Computed properties of Mg6CdZnO8 (P2/m)

The starting structure is that of Mg3ZnO4 (R-3m), with 1/2 of the Zn replaced by Cd in one ordered arrangement.

r2SCAN: meta-GGA DFT (VASP), gave the structure
PBEsol: plane-wave DFT (VASP), relaxed for itself
MACE-MPA-0: machine-learned potential, relaxed for itself

Computing times, on virtual CPUs of a shared Intel Xeon server
Method | k-points | One run
r2SCAN (VASP) | 5×8×3 | not given
r2SCAN (GPAW) | 5×8×3 | 15 min on 8 CPUs
PBEsol (VASP) | 5×8×3 | not given
mBJ (VASP) | 5×8×3 | not given
MACE-MPA-0 | n/a | under 1 s on 1 CPU
One run is the wall time to compute the 16-atom cell from scratch, at fixed geometry with those k-points, plus any analysis of its bands, orbitals and charges, which differs between methods.

The crystal is monoclinic (P2/m). Its primitive cell in fractional coordinates:
a, b, c = 5.24, 3.018, 10.089 Å; α, β, γ = 90°, 99.82°, 90°
O 0.8747 0 0.6205
O 0.628 0 0.8551
O 0.372 0 0.1449
O 0.1253 0 0.3795
O 0.3717 0.5 0.6215
O 0.1073 0.5 0.8645
O 0.8927 0.5 0.1355
O 0.6283 0.5 0.3785
Mg 0.7548 0 0.2574
Mg 0.5 0 0.5
Mg 0.2452 0 0.7426
Mg 0.2522 0.5 0.2581
Mg 0 0.5 0.5
Mg 0.7478 0.5 0.7419
Zn 0 0 0
Cd 0.5 0.5 0

Mg has 6 O at 2.05 to 2.15 Å; Zn has 6 O at 2.17 to 2.23 Å; Cd has 6 O at 2.27 to 2.28 Å.

At 0 K, PBEsol finds no imaginary vibration at the zone centre.

Property | r2SCAN | PBEsol | MACE-MPA-0
Formation energy (eV/atom) | −2.592 | −2.393 | −2.418
Mean static permittivity | n/a | 14.5 | n/a
Bulk modulus (GPa) | n/a | 160 | 147
Mean electronic permittivity | n/a | 3.73 | n/a
Shear modulus (GPa) | n/a | 94 | 83